Relaxed structures: AgGaS2

In AgGaS2, every Ag atom was replaced by Na, K, Cu or Au. Each began in the structure of AgGaS2, and the atoms and the lattice relaxed within its symmetry.

AgGaS2 (I-42d), relaxed in vdW-DF3-opt2 (Quantum ESPRESSO):
{"group": "I-42d", "cell": {"a": 5.729, "c": 10.494}, "sites": [["Ag", "4a", 0, 0, 0], ["Ga", "4b", 0, 0, 0.5], ["S", "8d", 0.2156, 0.25, 0.625]]}

AgGaS2 (I-42d), relaxed in SCAN (GPAW):
{"group": "I-42d", "cell": {"a": 5.744, "c": 10.456}, "sites": [["Ag", "4a", 0, 0, 0], ["Ga", "4b", 0, 0, 0.5], ["S", "8d", 0.2136, 0.25, 0.625]]}

NaGaS2 (I-42d), relaxed in LDA (GPAW):
{"group": "I-42d", "cell": {"a": 6.28, "c": 8.868}, "sites": [["Ga", "4b", 0, 0, 0.5], ["Na", "4a", 0, 0, 0], ["S", "8d", 0.1937, 0.25, 0.625]]}

NaGaS2 (I-42d), relaxed in vdW-DF3-opt2 (Quantum ESPRESSO):
{"group": "I-42d", "cell": {"a": 6.361, "c": 8.948}, "sites": [["Ga", "4b", 0, 0, 0.5], ["Na", "4a", 0, 0, 0], ["S", "8d", 0.1907, 0.75, 0.625]]}

NaGaS2 (I-42d), relaxed in SCAN (GPAW):
{"group": "I-42d", "cell": {"a": 6.338, "c": 9.085}, "sites": [["Ga", "4b", 0, 0, 0.5], ["Na", "4a", 0, 0, 0], ["S", "8d", 0.1891, 0.25, 0.625]]}

KGaS2 (I-42d), relaxed in PBEsol (VASP):
{"group": "I-42d", "cell": {"a": 6.888, "c": 8.34}, "sites": [["Ga", "4b", 0, 0, 0.5], ["K", "4a", 0, 0, 0], ["S", "8d", 0.1565, 0.25, 0.625]]}

KGaS2 (I-42d), relaxed in r2SCAN (VASP):
{"group": "I-42d", "cell": {"a": 6.918, "c": 8.417}, "sites": [["Ga", "4b", 0, 0, 0.5], ["K", "4a", 0, 0, 0], ["S", "8d", 0.1539, 0.25, 0.625]]}

KGaS2 (I-42d), relaxed in LDA (GPAW):
{"group": "I-42d", "cell": {"a": 6.847, "c": 8.088}, "sites": [["Ga", "4a", 0, 0, 0], ["K", "4b", 0, 0, 0.5], ["S", "8d", 0.163, 0.75, 0.125]]}

KGaS2 (I-42d), relaxed in vdW-DF3-opt2 (Quantum ESPRESSO):
{"group": "I-42d", "cell": {"a": 6.939, "c": 8.186}, "sites": [["Ga", "4b", 0, 0, 0.5], ["K", "4a", 0, 0, 0], ["S", "8d", 0.1597, 0.75, 0.625]]}

KGaS2 (I-42d), relaxed in SCAN (GPAW):
{"group": "I-42d", "cell": {"a": 6.921, "c": 8.383}, "sites": [["Ga", "4b", 0, 0, 0.5], ["K", "4a", 0, 0, 0], ["S", "8d", 0.1567, 0.75, 0.625]]}

CuGaS2 (I-42d), relaxed in SCAN (GPAW):
{"group": "I-42d", "cell": {"a": 5.325, "c": 10.541}, "sites": [["Cu", "4a", 0, 0, 0], ["Ga", "4b", 0, 0, 0.5], ["S", "8d", 0.248, 0.25, 0.125]]}

AuGaS2 (I-42d), unstable to distortion according to a learned potential, relaxed in SCAN (GPAW):
{"group": "I-42d", "cell": {"a": 5.629, "c": 10.678}, "sites": [["Au", "4a", 0, 0, 0], ["Ga", "4b", 0, 0, 0.5], ["S", "8d", 0.2218, 0.25, 0.625]]}

AuGaS2 (I-42d), held on the lattice of AgGaS2, relaxed in PBEsol (VASP) (doubtful: two programs disagree under PBEsol):
{"group": "I-42d", "cell": {"a": 5.651, "c": 10.488}, "sites": [["Au", "4a", 0, 0, 0], ["Ga", "4b", 0, 0, 0.5], ["S", "8d", 0.2239, 0.25, 0.625]]}

AuGaS2 (I-42d), held on the lattice of AgGaS2, relaxed in LDA (GPAW):
{"group": "I-42d", "cell": {"a": 5.591, "c": 10.504}, "sites": [["Au", "4a", 0, 0, 0], ["Ga", "4b", 0, 0, 0.5], ["S", "8d", 0.2261, 0.25, 0.625]]}

AuGaS2 (I-42d), held on the lattice of AgGaS2, relaxed in vdW-DF3-opt2 (Quantum ESPRESSO):
{"group": "I-42d", "cell": {"a": 5.729, "c": 10.493}, "sites": [["Au", "4a", 0, 0, 0], ["Ga", "4b", 0, 0, 0.5], ["S", "8d", 0.2211, 0.25, 0.625]]}

AuGaS2 (I-42d), held on the lattice of AgGaS2, relaxed in SCAN (GPAW):
{"group": "I-42d", "cell": {"a": 5.744, "c": 10.452}, "sites": [["Au", "4a", 0, 0, 0], ["Ga", "4b", 0, 0, 0.5], ["S", "8d", 0.2205, 0.25, 0.625]]}
